Crystal record: Ca2TlIO6 (R3)

Ca2TlIO6 was modelled from Sr2TlIO6 (R3) by replacing Sr by Ca.

How was it computed?
The geometry is from r2SCAN (our DFT code, 500 eV cutoff) under symmetry constraints. Single-point runs followed with G0W0@PBE (ABINIT). Values from PBEsol (our DFT code) follow a separate relaxation.

Computing times, on virtual CPUs of a shared AMD EPYC server
Method | k-points | One run
r2SCAN (our DFT code) | 5×5×5 | 54 s on 1 CPU
PBEsol (our DFT code) | 5×5×5 | 30 s on 1 CPU
r2SCAN+D3(BJ) (our DFT code) | 5×5×5 | 30 s on 1 CPU
MS-PBEl (VASP) | 5×5×5 | not given
RS-DDH (our DFT code) | 3×3×3 | 57 s on 1 CPU
HSE06 (VASP) | 3×3×3 | not given
G0W0@PBE (ABINIT) | 2×2×2 | not given
evGW0@PBEsol (VASP) | 2×2×2 | not given
One run is the wall time to compute the 10-atom cell from scratch, at fixed geometry with those k-points, plus any analysis of its bands, orbitals and charges, which differs between methods. One run of RS-DDH (our DFT code) leaves out the run for its permittivity. Semilocal runs correct the energies, forces and stresses of HSE06 (VASP) for a coarse k-mesh, and a single run's time leaves them out.

The G0W0@PBE gap is rough, as its k-mesh is coarse. Spin-orbit coupling is left out of the properties listed below, though the crystal holds I and Tl. The formation energy's elemental references include the I2 molecule.

Where are the atoms?
The crystal is trigonal (R3). Its primitive cell in extended XYZ format, in Å:
10
Lattice="2.8895 1.6683 5.3541 -2.8895 1.6683 5.3541 0 -3.3365 5.3541" pbc="T T T"
O -0.685 -1.433 8.427
O -0.899 1.31 8.427
O 1.584 0.123 8.427
O 0.955 -1.149 6.24
O -1.472 -0.252 6.24
O 0.517 1.401 6.24
Ca 0 0 12.713
Ca 0 0 4.246
I 0 0 7.423
Tl 0 0 0.034

What does the calculation predict?
Property | Method and value
Band gap (eV) | r2SCAN gives 2.96, G0W0@PBE gives 4.18, PBEsol gives 2.19
Formation energy (eV/atom) | r2SCAN gives −1.721, PBEsol gives −1.655
Volume per atom (Å³) | r2SCAN gives 15.49, PBEsol gives 15.33
Mean static permittivity | r2SCAN gives 11.1, PBEsol gives 12.0
Bulk modulus (GPa) | PBEsol gives 79

In r2SCAN the gap is nearly direct; the valence edge is mainly O p and Tl s; the conduction edge is mainly O p and Tl p. The self-consistent evGW0@PBEsol in the program VASP gives a band gap of 4.62 eV. Local-orbital PBEsol in the program SIESTA disagrees on the band gap, giving 1.06 eV.

What is known of its stability?
At 0 K, r2SCAN finds no imaginary vibration at the zone centre.